Relaxed structures: AgAlSe2

In AgAlSe2, every Se atom was replaced by S or Te. Each began in the structure of AgAlSe2, and the atoms and the lattice relaxed within its symmetry.

AgAlSe2 (P-4m2), relaxed in SG4 (VASP):
{"group": "P-4m2", "cell": {"a": 3.929, "c": 6.214}, "sites": [["Ag", "1a", 0, 0, 0], ["Al", "1c", 0.5, 0.5, 0.5], ["Se", "2g", 0, 0.5, 0.2743]]}

AgAlSe2 (P-4m2), relaxed in ωB97X (VASP):
{"group": "P-4m2", "cell": {"a": 3.95, "c": 6.437}, "sites": [["Ag", "1a", 0, 0, 0], ["Al", "1c", 0.5, 0.5, 0.5], ["Se", "2g", 0, 0.5, 0.2846]]}

AgAlS2 (P-4m2), relaxed in r2SCAN (VASP):
{"group": "P-4m2", "cell": {"a": 3.727, "c": 6.084}, "sites": [["Ag", "1a", 0, 0, 0], ["Al", "1c", 0.5, 0.5, 0.5], ["S", "2g", 0, 0.5, 0.2867]]}

AgAlS2 (P-4m2), relaxed in SG4 (VASP):
{"group": "P-4m2", "cell": {"a": 3.716, "c": 5.956}, "sites": [["Ag", "1a", 0, 0, 0], ["Al", "1c", 0.5, 0.5, 0.5], ["S", "2g", 0, 0.5, 0.2812]]}

AgAlS2 (P-4m2), relaxed in HSE06 (VASP):
{"group": "P-4m2", "cell": {"a": 3.735, "c": 6.107}, "sites": [["Ag", "1a", 0, 0, 0], ["Al", "1c", 0.5, 0.5, 0.5], ["S", "2g", 0, 0.5, 0.2879]]}

AgAlS2 (P-4m2), relaxed in ωB97X (VASP):
{"group": "P-4m2", "cell": {"a": 3.733, "c": 6.197}, "sites": [["Ag", "1a", 0, 0, 0], ["Al", "1c", 0.5, 0.5, 0.5], ["S", "2g", 0, 0.5, 0.2919]]}

AgAlTe2 (P-4m2), relaxed in SG4 (VASP):
{"group": "P-4m2", "cell": {"a": 4.302, "c": 6.44}, "sites": [["Ag", "1a", 0, 0, 0], ["Al", "1c", 0.5, 0.5, 0.5], ["Te", "2g", 0, 0.5, 0.2605]]}

AgAlTe2 (P-4m2), relaxed in ωB97X (VASP):
{"group": "P-4m2", "cell": {"a": 4.321, "c": 6.692}, "sites": [["Ag", "1a", 0, 0, 0], ["Al", "1c", 0.5, 0.5, 0.5], ["Te", "2g", 0, 0.5, 0.2708]]}

AgAlS2 (P-4m2), held on the lattice of AgAlSe2, relaxed in r2SCAN (VASP):
{"group": "P-4m2", "cell": {"a": 3.938, "c": 6.329}, "sites": [["Ag", "1a", 0, 0, 0], ["Al", "1c", 0.5, 0.5, 0.5], ["S", "2g", 0, 0.5, 0.2952]]}

AgAlS2 (P-4m2), held on the lattice of AgAlSe2, relaxed in PBEsol (Quantum ESPRESSO):
{"group": "P-4m2", "cell": {"a": 3.947, "c": 6.18}, "sites": [["Ag", "1a", 0, 0, 0], ["Al", "1c", 0.5, 0.5, 0.5], ["S", "2g", 0, 0.5, 0.2874]]}

AgAlS2 (P-4m2), held on the lattice of AgAlSe2, relaxed in SG4 (VASP):
{"group": "P-4m2", "cell": {"a": 3.929, "c": 6.214}, "sites": [["Ag", "1a", 0, 0, 0], ["Al", "1c", 0.5, 0.5, 0.5], ["S", "2g", 0, 0.5, 0.2888]]}

AgAlS2 (P-4m2), held on the lattice of AgAlSe2, relaxed in HSE06 (VASP):
{"group": "P-4m2", "cell": {"a": 3.946, "c": 6.353}, "sites": [["Ag", "1a", 0, 0, 0], ["Al", "1c", 0.5, 0.5, 0.5], ["S", "2g", 0, 0.5, 0.297]]}

AgAlS2 (P-4m2), held on the lattice of AgAlSe2, relaxed in ωB97X (VASP):
{"group": "P-4m2", "cell": {"a": 3.948, "c": 6.439}, "sites": [["Ag", "1a", 0, 0, 0], ["Al", "1c", 0.5, 0.5, 0.5], ["S", "2g", 0, 0.5, 0.301]]}
